SrCdAgSn2 (I-4m2)

This crystal was derived from SrMgAgSn2 (I-4m2) by replacing Mg by Cd.

r2SCAN: meta-GGA DFT (our DFT code), gave the structure
PBEsol: plane-wave DFT (our DFT code), relaxed for itself

Computing times, on virtual CPUs of a shared AMD EPYC server
Method | k-points | One run
r2SCAN (our DFT code) | 9×9×9 | 70 s on 1 CPU
r2SCAN (VASP) | 9×9×9 | not given
PBEsol (our DFT code) | 9×9×9 | 49 s on 1 CPU
MS0 (VASP) | 9×9×9 | not given
r2SCAN+D3(BJ) (our DFT code) | 9×9×9 | 58 s on 1 CPU
HSE06 (our DFT code) | 7×7×7 | 54 s on 6 CPUs
One run is the wall time to compute the 5-atom cell from scratch, at fixed geometry with those k-points, plus any analysis of its bands, orbitals and charges, which differs between methods.

The plasma energy is the unscreened one, from the bands' slopes on the Fermi surface, which was sampled on a fine grid of its own, and not on the k-mesh. It is not the plasmon's energy, which is shifted by transitions between bands. Among metals that have been measured, Drude fits to optical data mostly come within 10% of such values for simple and noble metals. They are up to about 40% lower for transition metals and their compounds, and lower still for strongly correlated ones. The mean over directions is a root mean square. The product ρλ of resistivity and mean free path follows from the Fermi surface alone, which was sampled on a fine grid of its own, and not on the k-mesh. It assumes one mean free path λ for all electrons, and gives neither ρ nor λ by itself. The smaller it is, the less resistivity a thin film's or wire's surfaces add. As a guide to real films it is rough: among metals that have been measured, fits to resistivity against thickness match it for some, and are larger for most, at times tenfold. The mean over directions is a harmonic one.

The crystal is tetragonal (I-4m2). Its primitive cell in extended XYZ format, in Å:
5
Lattice="0 -4.6878 0 -4.6878 0 0 2.3439 -2.3439 -6.094" pbc="T T T"
Cd 0 -2.344 -3.047
Sr 0 0 0
Ag -2.344 -4.688 -3.047
Sn -2.344 -2.344 -1.41
Sn 0 -4.688 -4.684

At 0 K, PBEsol finds an imaginary vibration in a supercell of 135 atoms, which may only come from too few k-points.

Method | Formation energy (eV/atom) | Volume per atom (Å³) | Drude plasma energy (mean over directions), in eV | Resistivity times mean free path, ρλ (mean over directions), in 10⁻¹⁶ Ω m²
r2SCAN | −0.400 | 26.78 | 4.30 | 25.6
PBEsol | −0.390 | 25.88 | 4.34 | 24.4

It has no band gap in r2SCAN. It has none in HSE06 either.